Relaxed structures: ZnSiP2

Hydrostatic pressure was applied to ZnSiP2. The atoms and the lattice relaxed at each pressure.

ZnSiP2 (I-42d), at 2.5 GPa, relaxed in r2SCAN (our DFT code):
{"group": "I-42d", "cell": {"a": 5.331, "c": 10.382}, "sites": [["P", "8d", 0.234, 0.75, 0.625], ["Si", "4b", 0, 0, 0.5], ["Zn", "4a", 0, 0, 0]]}

ZnSiP2 (I-42d), at 2.5 GPa, relaxed in PBEsol (our DFT code):
{"group": "I-42d", "cell": {"a": 5.307, "c": 10.359}, "sites": [["P", "8d", 0.2362, 0.75, 0.625], ["Si", "4b", 0, 0, 0.5], ["Zn", "4a", 0, 0, 0]]}

ZnSiP2 (I-42d), at 2.5 GPa, relaxed in WC (GPAW):
{"group": "I-42d", "cell": {"a": 5.311, "c": 10.366}, "sites": [["P", "8d", 0.2364, 0.75, 0.625], ["Si", "4b", 0, 0, 0.5], ["Zn", "4a", 0, 0, 0]]}

ZnSiP2 (I-42d), at 5 GPa, relaxed in r2SCAN (our DFT code):
{"group": "I-42d", "cell": {"a": 5.29, "c": 10.306}, "sites": [["P", "8d", 0.2348, 0.75, 0.625], ["Si", "4b", 0, 0, 0.5], ["Zn", "4a", 0, 0, 0]]}

ZnSiP2 (I-42d), at 5 GPa, relaxed in PBEsol (our DFT code):
{"group": "I-42d", "cell": {"a": 5.267, "c": 10.281}, "sites": [["P", "8d", 0.2369, 0.75, 0.625], ["Si", "4b", 0, 0, 0.5], ["Zn", "4a", 0, 0, 0]]}

ZnSiP2 (I-42d), at 5 GPa, relaxed in WC (GPAW):
{"group": "I-42d", "cell": {"a": 5.27, "c": 10.289}, "sites": [["P", "8d", 0.2371, 0.75, 0.625], ["Si", "4b", 0, 0, 0.5], ["Zn", "4a", 0, 0, 0]]}

ZnSiP2 (I-42d), at 10 GPa, relaxed in r2SCAN (our DFT code):
{"group": "I-42d", "cell": {"a": 5.219, "c": 10.173}, "sites": [["P", "8d", 0.236, 0.75, 0.625], ["Si", "4b", 0, 0, 0.5], ["Zn", "4a", 0, 0, 0]]}

ZnSiP2 (I-42d), at 10 GPa, relaxed in PBEsol (our DFT code):
{"group": "I-42d", "cell": {"a": 5.196, "c": 10.145}, "sites": [["P", "8d", 0.238, 0.75, 0.625], ["Si", "4b", 0, 0, 0.5], ["Zn", "4a", 0, 0, 0]]}

ZnSiP2 (I-42d), at 10 GPa, relaxed in WC (GPAW):
{"group": "I-42d", "cell": {"a": 5.2, "c": 10.153}, "sites": [["P", "8d", 0.2382, 0.75, 0.625], ["Si", "4b", 0, 0, 0.5], ["Zn", "4a", 0, 0, 0]]}
